Ag2HgGeO2Te2 (C2)

Ag2HgGeO2Te2 was built from Ag2HgGeS2Te2 (C2) by replacing S by O.

PBEsol: plane-wave DFT (VASP), gave the structure
HSE06: hybrid DFT (VASP), relaxed for itself
MACE-MPA-0: machine-learned potential, relaxed for itself
r2SCAN: meta-GGA DFT (VASP), relaxed for itself

Computing times, on virtual CPUs of a shared Intel Xeon server
Method | k-points | One run
PBEsol (VASP) | 5×5×4 | 2.6 min on 1 CPU
r2SCAN (VASP) | 5×5×4 | 3.1 min on 2 CPUs
HSE12 (VASP) | 3×3×3 | 3.9 min on 12 CPUs
HSE06 (VASP) | 3×3×3 | 5 min on 16 CPUs
MACE-MPA-0 | n/a | under 1 s on 1 CPU
One run is the wall time to compute the 8-atom cell from scratch, at fixed geometry with those k-points, plus any analysis of its bands, orbitals and charges, which differs between methods. Semilocal runs correct the energies, forces and stresses of HSE12 (VASP) and HSE06 (VASP) for a coarse k-mesh, and a single run's time leaves them out.

The cell's proportions changed by 34% as it relaxed. Spin-orbit coupling is left out of the properties listed below, though the crystal holds Hg and Te. The HSE06 k-mesh is coarse, which can put its gap about 0.1 eV off.

The crystal is monoclinic (C2). Its primitive cell in extended XYZ format, in Å:
8
Lattice="6.3752 -2.844 0.8071 6.3752 2.844 0.8071 -1.7913 0 4.4184" pbc="T T T"
O 6.813 1.325 2.358
O 4.146 1.325 3.675
Ge 5.48 2.254 3.016
Ag 2.659 0.497 2.152
Ag 8.3 0.497 3.88
Te 6.82 -1.841 4.692
Te 4.139 -1.841 1.341
Hg 6.375 -0.285 0.807

Ag has 1 O at 2.28 and 3 Te at 2.77 to 2.88 Å; Hg has 2 O at 2.28 and 2 Te at 2.78 Å; Ge has 2 O at 1.75 and 2 Te at 2.67 Å.

At 0 K, PBEsol finds no imaginary vibration at the zone centre.

Band gap (eV): PBEsol gives 0.00, HSE06 gives 0.60
Formation energy (eV/atom): PBEsol gives −0.404, HSE06 gives −0.459, MACE-MPA-0 gives −0.486
Volume per atom (Å³): PBEsol gives 21.06, HSE06 gives 21.91, MACE-MPA-0 gives 22.83, r2SCAN gives 21.79
Bulk modulus (GPa): PBEsol gives 62, MACE-MPA-0 gives 41, r2SCAN gives 58
Shear modulus (GPa): PBEsol gives 14, MACE-MPA-0 gives 12, r2SCAN gives 14
Debye temperature from elasticity (K): PBEsol gives 167, MACE-MPA-0 gives 156, r2SCAN gives 169

It has no band gap in PBEsol.